Relaxed structures: Cd2Hg3SeTe4

In Cd2Hg3SeTe4, every Cd atom was replaced by Mg, Zn or Pb. Each began in the structure of Cd2Hg3SeTe4, and the atoms and the lattice relaxed within its symmetry.

Cd2Hg3SeTe4 (Imm2), relaxed in r2SCAN (VASP):
{"group": "Imm2", "cell": {"a": 4.606, "b": 22.967, "c": 6.47}, "sites": [["Cd", "4d", 0, 0.2008, 0.9934], ["Hg", "2a", 0, 0, 0.0221], ["Hg", "4d", 0, 0.4056, 0.9963], ["Se", "2b", 0, 0.5, 0.7494], ["Te", "4d", 0, 0.0976, 0.7518], ["Te", "4d", 0, 0.3026, 0.7477]]}

Cd2Hg3SeTe4 (Imm2), relaxed in PBE (SIESTA):
{"group": "Imm2", "cell": {"a": 4.598, "b": 23.095, "c": 6.483}, "sites": [["Cd", "4d", 0, 0.202, 0.0102], ["Hg", "2a", 0, 0, 0.9769], ["Hg", "4d", 0, 0.4058, 0.0023], ["Se", "2b", 0, 0.5, 0.2489], ["Te", "4d", 0, 0.0975, 0.2467], ["Te", "4d", 0, 0.3037, 0.2528]]}

Mg2Hg3SeTe4 (Imm2), relaxed in PBEsol (VASP):
{"group": "Imm2", "cell": {"a": 4.558, "b": 22.631, "c": 6.386}, "sites": [["Hg", "2a", 0, 0, 0.9786], ["Hg", "4d", 0, 0.4047, 0.0038], ["Mg", "4d", 0, 0.2011, 0.004], ["Se", "2b", 0, 0.5, 0.2499], ["Te", "4d", 0, 0.0987, 0.247], ["Te", "4d", 0, 0.3014, 0.2559]]}

Mg2Hg3SeTe4 (Imm2), relaxed in PBE (SIESTA):
{"group": "Imm2", "cell": {"a": 4.587, "b": 22.952, "c": 6.445}, "sites": [["Hg", "2a", 0, 0, 0.9751], ["Hg", "4d", 0, 0.4041, 0.0025], ["Mg", "4d", 0, 0.2014, 0.0089], ["Se", "2b", 0, 0.5, 0.2466], ["Te", "4d", 0, 0.0982, 0.2457], ["Te", "4d", 0, 0.302, 0.2571]]}

Zn2Hg3SeTe4 (Imm2), relaxed in PBEsol (VASP):
{"group": "Imm2", "cell": {"a": 4.431, "b": 22.122, "c": 6.262}, "sites": [["Hg", "2a", 0, 0, 0.0252], ["Hg", "4d", 0, 0.3983, 0.9937], ["Se", "2b", 0, 0.5, 0.7652], ["Te", "4d", 0, 0.1036, 0.7671], ["Te", "4d", 0, 0.2958, 0.7266], ["Zn", "4d", 0, 0.2036, 0.9924]]}

Zn2Hg3SeTe4 (Imm2), relaxed in PBE (SIESTA):
{"group": "Imm2", "cell": {"a": 4.478, "b": 22.4, "c": 6.325}, "sites": [["Hg", "2a", 0, 0, 0.9796], ["Hg", "4d", 0, 0.3998, 0.0059], ["Se", "2b", 0, 0.5, 0.2394], ["Te", "4d", 0, 0.1036, 0.2342], ["Te", "4d", 0, 0.2965, 0.2696], ["Zn", "4d", 0, 0.2035, 0.0058]]}

Mg2Hg3SeTe4 (Imm2), held on the lattice of Cd2Hg3SeTe4, relaxed in r2SCAN (VASP):
{"group": "Imm2", "cell": {"a": 4.607, "b": 22.965, "c": 6.469}, "sites": [["Hg", "2a", 0, 0, 0.9809], ["Hg", "4d", 0, 0.4044, 0.0049], ["Mg", "4d", 0, 0.2011, 0.0028], ["Se", "2b", 0, 0.5, 0.249], ["Te", "4d", 0, 0.0993, 0.2457], ["Te", "4d", 0, 0.3004, 0.2566]]}

Mg2Hg3SeTe4 (Imm2), held on the lattice of Cd2Hg3SeTe4, relaxed in PBEsol (VASP):
{"group": "Imm2", "cell": {"a": 4.563, "b": 22.759, "c": 6.411}, "sites": [["Hg", "2a", 0, 0, 0.9794], ["Hg", "4d", 0, 0.4048, 0.0044], ["Mg", "4d", 0, 0.201, 0.0042], ["Se", "2b", 0, 0.5, 0.2496], ["Te", "4d", 0, 0.0986, 0.2469], ["Te", "4d", 0, 0.3014, 0.255]]}

Mg2Hg3SeTe4 (Imm2), held on the lattice of Cd2Hg3SeTe4, relaxed in PBE (SIESTA):
{"group": "Imm2", "cell": {"a": 4.598, "b": 23.096, "c": 6.482}, "sites": [["Hg", "2a", 0, 0, 0.024], ["Hg", "4d", 0, 0.4044, 0.9973], ["Mg", "4d", 0, 0.2016, 0.9907], ["Se", "2b", 0, 0.5, 0.7532], ["Te", "4d", 0, 0.0982, 0.7549], ["Te", "4d", 0, 0.3023, 0.7435]]}
